Orthorhombic Ti3Ir from first principles

This crystal was derived from Ti3Ru (Immm) by replacing Ru by Ir.

How was it computed?
r2SCAN: meta-GGA DFT (our DFT code), gave the structure
HSE06: hybrid DFT (our DFT code), relaxed for itself
PBEsol: plane-wave DFT (our DFT code), relaxed for itself
RPA@r2SCAN: random-phase approximation (VASP), at the r2SCAN geometry

Computing times, on virtual CPUs of a shared AMD EPYC server
Method | k-points | One run
r2SCAN (our DFT code) | 12×12×12 | 61 s on 1 CPU
PBEsol (our DFT code) | 12×12×12 | 43 s on 1 CPU
r2SCAN+rVV10 (our DFT code) | 12×12×12 | 43 s on 1 CPU
HSEsol (our DFT code) | 10×10×10 | 43 s on 6 CPUs
HSE06 (our DFT code) | 10×10×10 | 60 s on 6 CPUs
RPA@r2SCAN (VASP) | n/a | not given
One run is the wall time to compute the 4-atom cell from scratch, at fixed geometry with those k-points, plus any analysis of its bands, orbitals and charges, which differs between methods. The RPA's time for a cell covers about twenty starts of its program, on the primitive cell and several k-meshes, which count as one run.

The RPA's numerical error is about 5 meV per atom in a crystal with a clear gap and 15 in one without, or at times three times that, so it doesn't resolve smaller differences. HSE06 tends to make a metal's bands too wide and its moments too large, so a GGA is often nearer to measurement. The density of states is a broadened average over interpolated bands, and can be 20% or more from the value at the Fermi level itself.

Where are the atoms?
The crystal is orthorhombic (Immm). Its primitive cell in fractional coordinates:
a, b, c = 3.074, 4.44, 5.304 Å; α, β, γ = 114.74°, 106.84°, 90°
Ti 0 0 0
Ti 0.2381 0.7381 0.4761
Ti 0.7619 0.2619 0.5239
Ir 0.5 0.5 0

What is known of its stability?
At 0 K, r2SCAN finds no imaginary vibration at the zone centre.

What does the calculation predict?
Property | Method and value
Formation energy (eV/atom) | r2SCAN gives −0.618, HSE06 gives −0.641, PBEsol gives −0.576, RPA@r2SCAN gives −0.546
Volume per atom (Å³) | r2SCAN gives 15.57, HSE06 gives 15.47, PBEsol gives 15.17
Bulk modulus (GPa) | PBEsol gives 174
Density of states at E_F (states/eV per atom) | r2SCAN gives 0.99, HSE06 gives 0.75, PBEsol gives 1.04
Shear modulus (GPa) | PBEsol gives 82
Debye temperature from elasticity (K) | PBEsol gives 402

It has no band gap in r2SCAN, and the states at the Fermi level are mainly Ti d. It has none in HSEsol or HSE06 either.

What has been measured?
A sample of this composition has been made, with a cell that fits Pm-3n (quoted by Chen et al., 2019).